Relaxed structures: Pt2ZnGe2

In Pt2ZnGe2 at 8 GPa, every Ge atom was replaced by Al, Si or In. Each began in the structure of Pt2ZnGe2, and the atoms and the lattice relaxed at 8 GPa within its symmetry.

Pt2ZnGe2 (P-3m1), at 8 GPa, relaxed in vdW-DF3-opt2 (Quantum ESPRESSO):
{"group": "P-3m1", "cell": {"a": 4.228, "c": 5.201}, "sites": [["Ge", "2d", "1/3", "2/3", 0.668], ["Pt", "2d", "1/3", "2/3", 0.1841], ["Zn", "1a", 0, 0, 0]]}

Pt2ZnGe2 (P-3m1), at 8 GPa, relaxed in rVV10 (VASP):
{"group": "P-3m1", "cell": {"a": 4.282, "c": 5.385}, "sites": [["Ge", "2d", "1/3", "2/3", 0.668], ["Pt", "2d", "1/3", "2/3", 0.1874], ["Zn", "1a", 0, 0, 0]]}

Pt2ZnGe2 (P-3m1), at 8 GPa, relaxed in r2SCAN+SOC (our DFT code):
{"group": "P-3m1", "cell": {"a": 4.242, "c": 5.106}, "sites": [["Ge", "2d", "1/3", "2/3", 0.6702], ["Pt", "2d", "1/3", "2/3", 0.1869], ["Zn", "1a", 0, 0, 0]]}

Pt2ZnGe2 (P-3m1), at 8 GPa, relaxed in HSEsol (our DFT code):
{"group": "P-3m1", "cell": {"a": 4.262, "c": 4.957}, "sites": [["Ge", "2d", "1/3", "2/3", 0.6657], ["Pt", "2d", "1/3", "2/3", 0.1768], ["Zn", "1a", 0, 0, 0]]}

Pt2ZnAl2 (P-3m1), at 8 GPa, relaxed in r2SCAN (our DFT code):
{"group": "P-3m1", "cell": {"a": 4.134, "c": 5.153}, "sites": [["Al", "2d", "1/3", "2/3", 0.6505], ["Pt", "2d", "1/3", "2/3", 0.1745], ["Zn", "1a", 0, 0, 0]]}

Pt2ZnAl2 (P-3m1), at 8 GPa, relaxed in PBEsol (our DFT code):
{"group": "P-3m1", "cell": {"a": 4.125, "c": 5.136}, "sites": [["Al", "2d", "1/3", "2/3", 0.6503], ["Pt", "2d", "1/3", "2/3", 0.1724], ["Zn", "1a", 0, 0, 0]]}

Pt2ZnAl2 (P-3m1), at 8 GPa, relaxed in vdW-DF3-opt2 (Quantum ESPRESSO):
{"group": "P-3m1", "cell": {"a": 4.136, "c": 5.173}, "sites": [["Al", "2d", "1/3", "2/3", 0.651], ["Pt", "2d", "1/3", "2/3", 0.1761], ["Zn", "1a", 0, 0, 0]]}

Pt2ZnAl2 (P-3m1), at 8 GPa, relaxed in rVV10 (VASP):
{"group": "P-3m1", "cell": {"a": 4.194, "c": 5.239}, "sites": [["Al", "2d", "1/3", "2/3", 0.6517], ["Pt", "2d", "1/3", "2/3", 0.1797], ["Zn", "1a", 0, 0, 0]]}

Pt2ZnAl2 (P-3m1), at 8 GPa, relaxed in r2SCAN+SOC (our DFT code):
{"group": "P-3m1", "cell": {"a": 4.133, "c": 5.139}, "sites": [["Al", "2d", "1/3", "2/3", 0.65], ["Pt", "2d", "1/3", "2/3", 0.1731], ["Zn", "1a", 0, 0, 0]]}

Pt2ZnAl2 (P-3m1), at 8 GPa, relaxed in HSEsol (our DFT code):
{"group": "P-3m1", "cell": {"a": 4.118, "c": 5.109}, "sites": [["Al", "2d", "1/3", "2/3", 0.6496], ["Pt", "2d", "1/3", "2/3", 0.1709], ["Zn", "1a", 0, 0, 0]]}

Pt2ZnAl2 (P-3m1), at 8 GPa, relaxed in HSE06 (our DFT code):
{"group": "P-3m1", "cell": {"a": 4.145, "c": 5.137}, "sites": [["Al", "2d", "1/3", "2/3", 0.65], ["Pt", "2d", "1/3", "2/3", 0.1726], ["Zn", "1a", 0, 0, 0]]}

Pt2ZnSi2 (P-3m1), at 8 GPa, relaxed in r2SCAN (our DFT code):
{"group": "P-3m1", "cell": {"a": 4.059, "c": 5.233}, "sites": [["Pt", "2d", "1/3", "2/3", 0.2198], ["Si", "2d", "1/3", "2/3", 0.6711], ["Zn", "1a", 0, 0, 0]]}

Pt2ZnSi2 (P-3m1), at 8 GPa, relaxed in PBEsol (our DFT code):
{"group": "P-3m1", "cell": {"a": 4.051, "c": 5.202}, "sites": [["Pt", "2d", "1/3", "2/3", 0.2165], ["Si", "2d", "1/3", "2/3", 0.6708], ["Zn", "1a", 0, 0, 0]]}

Pt2ZnSi2 (P-3m1), at 8 GPa, relaxed in vdW-DF3-opt2 (Quantum ESPRESSO):
{"group": "P-3m1", "cell": {"a": 4.059, "c": 5.282}, "sites": [["Pt", "2d", "1/3", "2/3", 0.2204], ["Si", "2d", "1/3", "2/3", 0.6708], ["Zn", "1a", 0, 0, 0]]}

Pt2ZnSi2 (P-3m1), at 8 GPa, relaxed in rVV10 (VASP):
{"group": "P-3m1", "cell": {"a": 4.108, "c": 5.396}, "sites": [["Pt", "2d", "1/3", "2/3", 0.2257], ["Si", "2d", "1/3", "2/3", 0.6721], ["Zn", "1a", 0, 0, 0]]}

Pt2ZnSi2 (P-3m1), at 8 GPa, relaxed in r2SCAN+SOC (our DFT code):
{"group": "P-3m1", "cell": {"a": 4.048, "c": 5.248}, "sites": [["Pt", "2d", "1/3", "2/3", 0.2196], ["Si", "2d", "1/3", "2/3", 0.6696], ["Zn", "1a", 0, 0, 0]]}

Pt2ZnSi2 (P-3m1), at 8 GPa, relaxed in HSEsol (our DFT code):
{"group": "P-3m1", "cell": {"a": 4.111, "c": 4.966}, "sites": [["Pt", "2d", "1/3", "2/3", 0.2005], ["Si", "2d", "1/3", "2/3", 0.6696], ["Zn", "1a", 0, 0, 0]]}

Pt2ZnSi2 (P-3m1), at 8 GPa, relaxed in HSE06 (our DFT code):
{"group": "P-3m1", "cell": {"a": 4.133, "c": 5.009}, "sites": [["Pt", "2d", "1/3", "2/3", 0.2042], ["Si", "2d", "1/3", "2/3", 0.6709], ["Zn", "1a", 0, 0, 0]]}

Pt2ZnIn2 (P-3m1), at 8 GPa, relaxed in r2SCAN (our DFT code):
{"group": "P-3m1", "cell": {"a": 4.3, "c": 5.504}, "sites": [["In", "2d", "1/3", "2/3", 0.6478], ["Pt", "2d", "1/3", "2/3", 0.1525], ["Zn", "1a", 0, 0, 0]]}

Pt2ZnIn2 (P-3m1), at 8 GPa, relaxed in PBEsol (our DFT code):
{"group": "P-3m1", "cell": {"a": 4.276, "c": 5.483}, "sites": [["In", "2d", "1/3", "2/3", 0.6461], ["Pt", "2d", "1/3", "2/3", 0.1501], ["Zn", "1a", 0, 0, 0]]}

Pt2ZnIn2 (P-3m1), at 8 GPa, relaxed in vdW-DF3-opt2 (Quantum ESPRESSO):
{"group": "P-3m1", "cell": {"a": 4.296, "c": 5.515}, "sites": [["In", "2d", "1/3", "2/3", 0.647], ["Pt", "2d", "1/3", "2/3", 0.1522], ["Zn", "1a", 0, 0, 0]]}

Pt2ZnIn2 (P-3m1), at 8 GPa, relaxed in rVV10 (VASP):
{"group": "P-3m1", "cell": {"a": 4.372, "c": 5.607}, "sites": [["In", "2d", "1/3", "2/3", 0.6473], ["Pt", "2d", "1/3", "2/3", 0.1541], ["Zn", "1a", 0, 0, 0]]}

Pt2ZnIn2 (P-3m1), at 8 GPa, relaxed in r2SCAN+SOC (our DFT code):
{"group": "P-3m1", "cell": {"a": 4.297, "c": 5.497}, "sites": [["In", "2d", "1/3", "2/3", 0.6472], ["Pt", "2d", "1/3", "2/3", 0.1514], ["Zn", "1a", 0, 0, 0]]}

Pt2ZnIn2 (P-3m1), at 8 GPa, relaxed in HSEsol (our DFT code):
{"group": "P-3m1", "cell": {"a": 4.271, "c": 5.452}, "sites": [["In", "2d", "1/3", "2/3", 0.6464], ["Pt", "2d", "1/3", "2/3", 0.1501], ["Zn", "1a", 0, 0, 0]]}

Pt2ZnIn2 (P-3m1), at 8 GPa, relaxed in HSE06 (our DFT code):
{"group": "P-3m1", "cell": {"a": 4.31, "c": 5.49}, "sites": [["In", "2d", "1/3", "2/3", 0.6471], ["Pt", "2d", "1/3", "2/3", 0.1511], ["Zn", "1a", 0, 0, 0]]}
